Relaxed structures: ZrSnTe4

Sheets with different numbers of (100) layers were taken from layered ZrSnTe4, stacked as in the bulk. Indices refer to the conventional cell of the ordered crystal (P2/m). On the hexagonal axes of the simpler crystal in which Zr and Sn aren't told apart, (100) is of the type {0001}. Each sheet stands free in vacuum, and its atoms and in-plane lattice relaxed.

ZrSnTe4 (P2/m), relaxed in PBE+D3(BJ) (GPAW):
{"group": "P2/m", "cell": {"a": 6.344, "b": 3.904, "c": 7.332, "beta": 90.77}, "sites": [["Sn", "1a", 0, 0, 0], ["Te", "2m", 0.2779, 0, 0.3419], ["Te", "2n", 0.275, 0.5, 0.8183], ["Zr", "1f", 0, 0.5, 0.5]]}

ZrSnTe4 (P2/m), relaxed in rev-vdW-DF2 (CP2K):
{"group": "P2/m", "cell": {"a": 6.631, "b": 4.013, "c": 7.458, "beta": 91.06}, "sites": [["Sn", "1a", 0, 0, 0], ["Te", "2m", 0.2662, 0, 0.347], ["Te", "2n", 0.2671, 0.5, 0.8168], ["Zr", "1f", 0, 0.5, 0.5]]}

A sheet of ZrSnTe4 (P2/m), 1 layer, unstable to distortion according to a learned potential, relaxed in PBE+D3(BJ) (GPAW):
6
Lattice="7.1691 0 0 0 3.8976 0 0 0 16.526" pbc="T T F"
Te 2.447 0 6.458
Te 5.878 1.949 6.477
Sn 0 0 8.263
Zr 3.585 1.949 8.263
Te 1.291 1.949 10.049
Te 4.722 0 10.068

A sheet of ZrSnTe4 (P2/m), 1 layer, unstable to distortion according to a learned potential, relaxed in rev-vdW-DF2 (CP2K):
6
Lattice="7.2991 0 0 0 3.9893 0 0 0 16.526" pbc="T T F"
Te 2.517 0 6.458
Te 5.956 1.995 6.461
Sn 0 0 8.263
Zr 3.65 1.995 8.263
Te 4.782 0 10.068
Te 1.343 1.995 10.065

A sheet of ZrSnTe4 (P2/m), 2 layers, relaxed in PBE+D3(BJ) (GPAW):
12
Lattice="7.1879 0 0 0 3.8894 0 0 0 22.8918" pbc="T T F"
Te 2.557 0 6.377
Te 5.822 1.945 6.354
Sn 0.095 0 8.007
Zr 3.627 1.945 8.295
Te 1.238 1.945 9.89
Te 4.817 0 10.006
Te 2.458 0 12.886
Te 6.037 1.945 13.002
Zr 3.648 1.945 14.597
Sn 7.179 0 14.885
Te 4.717 0 16.515
Te 1.452 1.945 16.537

A sheet of ZrSnTe4 (P2/m), 2 layers, relaxed in rev-vdW-DF2 (CP2K):
12
Lattice="7.3301 0 0 0 3.9906 0 0 0 22.8918" pbc="T T F"
Te 2.63 0 6.249
Te 5.946 1.995 6.215
Sn 0.102 0 7.906
Zr 3.712 1.995 8.144
Te 1.317 1.995 9.792
Te 4.885 0 9.867
Te 2.533 0 13.025
Te 6.102 1.995 13.1
Zr 3.707 1.995 14.748
Sn 7.317 0 14.985
Te 4.789 0 16.643
Te 1.472 1.995 16.677
